Relaxed structures: Rb2LaBiS4

In Rb2LaBiS4, one La atom in 4 was replaced by Ca, Ti or Sr. All runs used one cell of 32 atoms, in which the atoms and the lattice relaxed.

Rb2LaBiS4 (P2/m), relaxed in r2SCAN+rVV10:
{"group": "P2/m", "cell": {"a": 7.297, "b": 4.219, "c": 8.001, "beta": 107.7}, "sites": [["Bi", "1g", 0.5, 0, 0.5], ["La", "1f", 0, 0.5, 0.5], ["Rb", "1a", 0, 0, 0], ["Rb", "1e", 0.5, 0.5, 0], ["S", "2m", 0.2381, 0, 0.7023], ["S", "2n", 0.2696, 0.5, 0.2978]]}

Rb2LaBiS4 (P2/m), relaxed in HISS:
{"group": "P2/m", "cell": {"a": 7.304, "b": 4.22, "c": 8.027, "beta": 107.62}, "sites": [["Bi", "1g", 0.5, 0, 0.5], ["La", "1f", 0, 0.5, 0.5], ["Rb", "1a", 0, 0, 0], ["Rb", "1e", 0.5, 0.5, 0], ["S", "2m", 0.2387, 0, 0.6998], ["S", "2n", 0.272, 0.5, 0.3011]]}

Ca substituting for La in Rb2LaBiS4 (P2/m), 1 in 4, relaxed in r2SCAN:
{"group": "C2/m", "cell": {"a": 14.578, "b": 16.875, "c": 9.087, "beta": 122.31}, "sites": [["Bi", "8j", 0.2453, 0.3767, 0.5003], ["Ca", "2d", 0, 0.5, 0.5], ["La", "2c", 0, 0, 0.5], ["La", "4h", 0, 0.2517, 0.5], ["Rb", "2a", 0, 0, 0], ["Rb", "2b", 0, 0.5, 0], ["Rb", "4g", 0, 0.2501, 0], ["Rb", "8j", 0.2474, 0.376, 0.998], ["S", "4i", 0.2334, 0.5, 0.697], ["S", "4i", 0.2365, 0, 0.7005], ["S", "8j", 0.0175, 0.1253, 0.2988], ["S", "8j", 0.0214, 0.3764, 0.302], ["S", "8j", 0.2358, 0.2515, 0.7012]]}

Ca substituting for La in Rb2LaBiS4 (P2/m), 1 in 4, relaxed in PBEsol:
{"group": "C2/m", "cell": {"a": 14.428, "b": 16.692, "c": 8.975, "beta": 122.42}, "sites": [["Bi", "8j", 0.2462, 0.3765, 0.5002], ["Ca", "2d", 0, 0.5, 0.5], ["La", "2c", 0, 0, 0.5], ["La", "4h", 0, 0.2523, 0.5], ["Rb", "2a", 0, 0, 0], ["Rb", "2b", 0, 0.5, 0], ["Rb", "4g", 0, 0.2505, 0], ["Rb", "8j", 0.2479, 0.376, 0.9978], ["S", "4i", 0.2335, 0.5, 0.6988], ["S", "4i", 0.2361, 0, 0.7019], ["S", "8j", 0.0179, 0.1253, 0.2992], ["S", "8j", 0.0201, 0.3764, 0.3005], ["S", "8j", 0.2358, 0.2509, 0.7023]]}

Ca substituting for La in Rb2LaBiS4 (P2/m), 1 in 4, relaxed in r2SCAN+rVV10:
{"group": "C2/m", "cell": {"a": 14.492, "b": 16.775, "c": 9.028, "beta": 122.34}, "sites": [["Bi", "8j", 0.2456, 0.3766, 0.5003], ["Ca", "2d", 0, 0.5, 0.5], ["La", "2c", 0, 0, 0.5], ["La", "4h", 0, 0.2519, 0.5], ["Rb", "2a", 0, 0, 0], ["Rb", "2b", 0, 0.5, 0], ["Rb", "4g", 0, 0.2505, 0], ["Rb", "8j", 0.2475, 0.376, 0.9979], ["S", "4i", 0.2338, 0.5, 0.6986], ["S", "4i", 0.237, 0, 0.7018], ["S", "8j", 0.0172, 0.1253, 0.2972], ["S", "8j", 0.0206, 0.3766, 0.3004], ["S", "8j", 0.2365, 0.2511, 0.7027]]}

Ca substituting for La in Rb2LaBiS4 (P2/m), 1 in 4, relaxed in HSE06:
{"group": "C2/m", "cell": {"a": 14.552, "b": 16.861, "c": 9.077, "beta": 122.26}, "sites": [["Bi", "8j", 0.2451, 0.3768, 0.5], ["Ca", "2d", 0, 0.5, 0.5], ["La", "2c", 0, 0, 0.5], ["La", "4h", 0, 0.2515, 0.5], ["Rb", "2a", 0, 0, 0], ["Rb", "2b", 0, 0.5, 0], ["Rb", "4g", 0, 0.2498, 0], ["Rb", "8j", 0.2475, 0.3759, 0.9982], ["S", "4i", 0.2337, 0.5, 0.695], ["S", "4i", 0.2364, 0, 0.699], ["S", "8j", 0.018, 0.1252, 0.3001], ["S", "8j", 0.0223, 0.3761, 0.303], ["S", "8j", 0.2355, 0.2519, 0.6991]]}

Ti substituting for La in Rb2LaBiS4 (P2/m), 1 in 4, spin-polarized, relaxed in r2SCAN:
{"group": "C2/m", "cell": {"a": 14.48, "b": 16.664, "c": 9.053, "beta": 122.24}, "sites": [["Bi", "8j", 0.2465, 0.3772, 0.5028], ["La", "2c", 0, 0, 0.5], ["La", "4h", 0, 0.2538, 0.5], ["Rb", "2a", 0, 0, 0], ["Rb", "2b", 0, 0.5, 0], ["Rb", "4g", 0, 0.2587, 0], ["Rb", "8j", 0.2496, 0.3766, 0.9973], ["S", "4i", 0.2157, 0.5, 0.6872], ["S", "4i", 0.2361, 0, 0.7019], ["S", "8j", 0.0148, 0.3889, 0.3148], ["S", "8j", 0.0186, 0.1266, 0.2958], ["S", "8j", 0.2368, 0.2498, 0.7037], ["Ti", "2d", 0, 0.5, 0.5]]}

Ti substituting for La in Rb2LaBiS4 (P2/m), 1 in 4, spin-polarized, relaxed in PBEsol:
{"group": "C2/m", "cell": {"a": 14.338, "b": 16.48, "c": 8.939, "beta": 122.37}, "sites": [["Bi", "8j", 0.2471, 0.377, 0.5021], ["La", "2c", 0, 0, 0.5], ["La", "4h", 0, 0.2545, 0.5], ["Rb", "2a", 0, 0, 0], ["Rb", "2b", 0, 0.5, 0], ["Rb", "4g", 0, 0.2585, 0], ["Rb", "8j", 0.2493, 0.3767, 0.9963], ["S", "4i", 0.213, 0.5, 0.6862], ["S", "4i", 0.2361, 0, 0.7035], ["S", "8j", 0.0143, 0.3897, 0.3146], ["S", "8j", 0.0178, 0.1268, 0.2954], ["S", "8j", 0.237, 0.2494, 0.705], ["Ti", "2d", 0, 0.5, 0.5]]}

Ti substituting for La in Rb2LaBiS4 (P2/m), 1 in 4, spin-polarized, relaxed in r2SCAN+rVV10:
{"group": "C2/m", "cell": {"a": 14.402, "b": 16.567, "c": 8.998, "beta": 122.28}, "sites": [["Bi", "8j", 0.2468, 0.3771, 0.5029], ["La", "2c", 0, 0, 0.5], ["La", "4h", 0, 0.2539, 0.5], ["Rb", "2a", 0, 0, 0], ["Rb", "2b", 0, 0.5, 0], ["Rb", "4g", 0, 0.2598, 0], ["Rb", "8j", 0.2497, 0.3765, 0.9973], ["S", "4i", 0.2162, 0.5, 0.6888], ["S", "4i", 0.2366, 0, 0.7035], ["S", "8j", 0.0142, 0.389, 0.3131], ["S", "8j", 0.0181, 0.1268, 0.294], ["S", "8j", 0.2374, 0.2495, 0.7053], ["Ti", "2d", 0, 0.5, 0.5]]}

Ti substituting for La in Rb2LaBiS4 (P2/m), 1 in 4, spin-polarized, relaxed in HSE06:
{"group": "C2/m", "cell": {"a": 14.452, "b": 16.641, "c": 9.051, "beta": 122.18}, "sites": [["Bi", "8j", 0.2461, 0.3773, 0.5025], ["La", "2c", 0, 0, 0.5], ["La", "4h", 0, 0.2535, 0.5], ["Rb", "2a", 0, 0, 0], ["Rb", "2b", 0, 0.5, 0], ["Rb", "4g", 0, 0.2572, 0], ["Rb", "8j", 0.2495, 0.3764, 0.9975], ["S", "4i", 0.2153, 0.5, 0.6861], ["S", "4i", 0.2359, 0, 0.7004], ["S", "8j", 0.0155, 0.3886, 0.3157], ["S", "8j", 0.0192, 0.1264, 0.2971], ["S", "8j", 0.2364, 0.2498, 0.7019], ["Ti", "2d", 0, 0.5, 0.5]]}

Ti substituting for La in Rb2LaBiS4 (P2/m), 1 in 4, spin-polarized, relaxed in HISS:
{"group": "C2/m", "cell": {"a": 14.405, "b": 16.592, "c": 9.021, "beta": 122.18}, "sites": [["Bi", "8j", 0.2459, 0.3774, 0.5028], ["La", "2c", 0, 0, 0.5], ["La", "4h", 0, 0.2532, 0.5], ["Rb", "2a", 0, 0, 0], ["Rb", "2b", 0, 0.5, 0], ["Rb", "4g", 0, 0.2574, 0], ["Rb", "8j", 0.2495, 0.3764, 0.9978], ["S", "4i", 0.2162, 0.5, 0.6867], ["S", "4i", 0.2364, 0, 0.7003], ["S", "8j", 0.0157, 0.3885, 0.3152], ["S", "8j", 0.0195, 0.1263, 0.2964], ["S", "8j", 0.2369, 0.25, 0.702], ["Ti", "2d", 0, 0.5, 0.5]]}

Sr substituting for La in Rb2LaBiS4 (P2/m), 1 in 4, relaxed in r2SCAN:
{"group": "C2/m", "cell": {"a": 14.658, "b": 16.98, "c": 9.1, "beta": 122.42}, "sites": [["Bi", "8j", 0.2465, 0.3761, 0.4992], ["La", "2c", 0, 0, 0.5], ["La", "4h", 0, 0.2507, 0.5], ["Rb", "2a", 0, 0, 0], ["Rb", "2b", 0, 0.5, 0], ["Rb", "4g", 0, 0.2466, 0], ["Rb", "8j", 0.2472, 0.3756, 0.9985], ["S", "4i", 0.2365, 0, 0.7006], ["S", "4i", 0.2404, 0.5, 0.6997], ["S", "8j", 0.017, 0.1249, 0.2999], ["S", "8j", 0.0232, 0.3719, 0.2977], ["S", "8j", 0.2354, 0.252, 0.7001], ["Sr", "2d", 0, 0.5, 0.5]]}

Sr substituting for La in Rb2LaBiS4 (P2/m), 1 in 4, relaxed in PBEsol:
{"group": "C2/m", "cell": {"a": 14.504, "b": 16.795, "c": 8.988, "beta": 122.51}, "sites": [["Bi", "8j", 0.2474, 0.3759, 0.4994], ["La", "2c", 0, 0, 0.5], ["La", "4h", 0, 0.2512, 0.5], ["Rb", "2a", 0, 0, 0], ["Rb", "2b", 0, 0.5, 0], ["Rb", "4g", 0, 0.247, 0], ["Rb", "8j", 0.2476, 0.3756, 0.9983], ["S", "4i", 0.236, 0, 0.7018], ["S", "4i", 0.2405, 0.5, 0.7017], ["S", "8j", 0.0175, 0.1249, 0.3002], ["S", "8j", 0.022, 0.3718, 0.2964], ["S", "8j", 0.2353, 0.2515, 0.7013], ["Sr", "2d", 0, 0.5, 0.5]]}

Sr substituting for La in Rb2LaBiS4 (P2/m), 1 in 4, relaxed in r2SCAN+rVV10:
{"group": "C2/m", "cell": {"a": 14.572, "b": 16.876, "c": 9.043, "beta": 122.45}, "sites": [["Bi", "8j", 0.2469, 0.3759, 0.4994], ["La", "2c", 0, 0, 0.5], ["La", "4h", 0, 0.2509, 0.5], ["Rb", "2a", 0, 0, 0], ["Rb", "2b", 0, 0.5, 0], ["Rb", "4g", 0, 0.2468, 0], ["Rb", "8j", 0.2471, 0.3757, 0.9983], ["S", "4i", 0.2368, 0, 0.7017], ["S", "4i", 0.2407, 0.5, 0.7014], ["S", "8j", 0.0167, 0.1249, 0.2983], ["S", "8j", 0.0225, 0.3721, 0.2961], ["S", "8j", 0.236, 0.2517, 0.702], ["Sr", "2d", 0, 0.5, 0.5]]}

Sr substituting for La in Rb2LaBiS4 (P2/m), 1 in 4, relaxed in HSE06:
{"group": "C2/m", "cell": {"a": 14.629, "b": 16.958, "c": 9.092, "beta": 122.36}, "sites": [["Bi", "8j", 0.2464, 0.3761, 0.4991], ["La", "2c", 0, 0, 0.5], ["La", "4h", 0, 0.2505, 0.5], ["Rb", "2a", 0, 0, 0], ["Rb", "2b", 0, 0.5, 0], ["Rb", "4g", 0, 0.2467, 0], ["Rb", "8j", 0.2474, 0.3755, 0.9988], ["S", "4i", 0.2362, 0, 0.6991], ["S", "4i", 0.2403, 0.5, 0.6975], ["S", "8j", 0.0176, 0.1249, 0.3011], ["S", "8j", 0.0243, 0.3718, 0.2991], ["S", "8j", 0.235, 0.2523, 0.6982], ["Sr", "2d", 0, 0.5, 0.5]]}
